Relaxed structures: Ga3AlPSb3

In Ga3AlPSb3, one Al atom in 4 was replaced by Zn, Cd or Sn. All runs used one cell of 32 atoms, in which the atoms and the lattice relaxed.

Zn substituting for Al in Ga3AlPSb3 (Pmm2), 1 in 4, relaxed in r2SCAN:
{"group": "Fmm2", "cell": {"a": 8.363, "b": 16.904, "c": 23.969}, "sites": [["Al", "4a", 0, 0, 0.5099], ["Al", "8c", 0, 0.2497, 0.5108], ["Ga", "4a", 0, 0, 0.2468], ["Ga", "4a", 0, 0, 0.7465], ["Ga", "8c", 0, 0.2498, 0.2469], ["Ga", "16e", 0.2471, 0.1257, 0.1153], ["Ga", "16e", 0.2497, 0.1242, 0.3789], ["P", "8c", 0, 0.1245, 0.5621], ["P", "8c", 0, 0.1263, 0.0615], ["Sb", "8b", 0.25, 0.25, 0.1814], ["Sb", "8b", 0.25, 0.25, 0.4431], ["Sb", "8c", 0, 0.125, 0.3119], ["Sb", "8c", 0, 0.1251, 0.8119], ["Sb", "8d", 0.2451, 0, 0.9432], ["Sb", "8d", 0.2495, 0, 0.1805], ["Zn", "4a", 0, 0, 0.0132]]}

Zn substituting for Al in Ga3AlPSb3 (Pmm2), 1 in 4, relaxed in PBEsol:
{"group": "Fmm2", "cell": {"a": 8.33, "b": 16.854, "c": 23.875}, "sites": [["Al", "4a", 0, 0, 0.5098], ["Al", "8c", 0, 0.2499, 0.5111], ["Ga", "4a", 0, 0, 0.2467], ["Ga", "4a", 0, 0, 0.7466], ["Ga", "8c", 0, 0.2498, 0.2469], ["Ga", "16e", 0.2472, 0.1256, 0.1151], ["Ga", "16e", 0.2496, 0.1241, 0.379], ["P", "8c", 0, 0.1245, 0.5621], ["P", "8c", 0, 0.1256, 0.0613], ["Sb", "8b", 0.25, 0.25, 0.1811], ["Sb", "8b", 0.25, 0.25, 0.4432], ["Sb", "8c", 0, 0.1249, 0.3119], ["Sb", "8c", 0, 0.1251, 0.8119], ["Sb", "8d", 0.2436, 0, 0.9435], ["Sb", "8d", 0.2497, 0, 0.1803], ["Zn", "4a", 0, 0, 0.0135]]}

Cd substituting for Al in Ga3AlPSb3 (Pmm2), 1 in 4, relaxed in r2SCAN:
{"group": "Fmm2", "cell": {"a": 8.391, "b": 16.998, "c": 24.072}, "sites": [["Al", "4a", 0, 0, 0.511], ["Al", "8c", 0, 0.2466, 0.5107], ["Cd", "4a", 0, 0, 0.0133], ["Ga", "4a", 0, 0, 0.2469], ["Ga", "4a", 0, 0, 0.7458], ["Ga", "8c", 0, 0.25, 0.2472], ["Ga", "16e", 0.2478, 0.1269, 0.1165], ["Ga", "16e", 0.2489, 0.1257, 0.3777], ["P", "8c", 0, 0.1234, 0.5627], ["P", "8c", 0, 0.134, 0.0643], ["Sb", "8b", 0.25, 0.25, 0.1826], ["Sb", "8b", 0.25, 0.25, 0.4432], ["Sb", "8c", 0, 0.1247, 0.8115], ["Sb", "8c", 0, 0.1257, 0.3112], ["Sb", "8d", 0.2428, 0, 0.4395], ["Sb", "8d", 0.2484, 0, 0.1803]]}

Cd substituting for Al in Ga3AlPSb3 (Pmm2), 1 in 4, relaxed in PBEsol:
{"group": "Fmm2", "cell": {"a": 8.356, "b": 16.941, "c": 23.981}, "sites": [["Al", "4a", 0, 0, 0.989], ["Al", "8c", 0, 0.2468, 0.989], ["Cd", "4a", 0, 0, 0.4866], ["Ga", "4a", 0, 0, 0.2531], ["Ga", "4a", 0, 0, 0.7543], ["Ga", "8c", 0, 0.25, 0.2528], ["Ga", "16e", 0.2478, 0.1269, 0.3838], ["Ga", "16e", 0.2489, 0.1257, 0.1222], ["P", "8c", 0, 0.1235, 0.9371], ["P", "8c", 0, 0.1331, 0.436], ["Sb", "8b", 0.25, 0.25, 0.0567], ["Sb", "8b", 0.25, 0.25, 0.3176], ["Sb", "8c", 0, 0.1246, 0.6885], ["Sb", "8c", 0, 0.1256, 0.1888], ["Sb", "8d", 0.244, 0, 0.0602], ["Sb", "8d", 0.2484, 0, 0.3199]]}

Sn substituting for Al in Ga3AlPSb3 (Pmm2), 1 in 4, relaxed in r2SCAN:
{"group": "Fmm2", "cell": {"a": 8.51, "b": 17.1, "c": 23.834}, "sites": [["Al", "4a", 0, 0, 0.5121], ["Al", "8c", 0, 0.2449, 0.5105], ["Ga", "4a", 0, 0, 0.247], ["Ga", "4a", 0, 0, 0.745], ["Ga", "8c", 0, 0.2496, 0.2468], ["Ga", "16e", 0.2489, 0.1265, 0.6165], ["Ga", "16e", 0.249, 0.1272, 0.877], ["P", "8c", 0, 0.1231, 0.5629], ["P", "8c", 0, 0.1362, 0.0656], ["Sb", "8b", 0.25, 0.25, 0.1821], ["Sb", "8b", 0.25, 0.25, 0.444], ["Sb", "8c", 0, 0.1245, 0.8112], ["Sb", "8c", 0, 0.1255, 0.312], ["Sb", "8d", 0.2372, 0, 0.4397], ["Sb", "8d", 0.2476, 0, 0.1805], ["Sn", "4a", 0, 0, 0.0112]]}

Sn substituting for Al in Ga3AlPSb3 (Pmm2), 1 in 4, relaxed in PBEsol:
{"group": "Fmm2", "cell": {"a": 8.498, "b": 17.025, "c": 23.718}, "sites": [["Al", "4a", 0, 0, 0.5129], ["Al", "8c", 0, 0.2458, 0.5109], ["Ga", "4a", 0, 0, 0.247], ["Ga", "4a", 0, 0, 0.7452], ["Ga", "8c", 0, 0.2497, 0.2464], ["Ga", "16e", 0.2485, 0.126, 0.6161], ["Ga", "16e", 0.249, 0.1276, 0.8769], ["P", "8c", 0, 0.1235, 0.5633], ["P", "8c", 0, 0.1343, 0.0659], ["Sb", "8b", 0.25, 0.25, 0.1817], ["Sb", "8b", 0.25, 0.25, 0.4445], ["Sb", "8c", 0, 0.1247, 0.8113], ["Sb", "8c", 0, 0.1256, 0.312], ["Sb", "8d", 0.2357, 0, 0.4396], ["Sb", "8d", 0.248, 0, 0.1807], ["Sn", "4a", 0, 0, 0.0103]]}
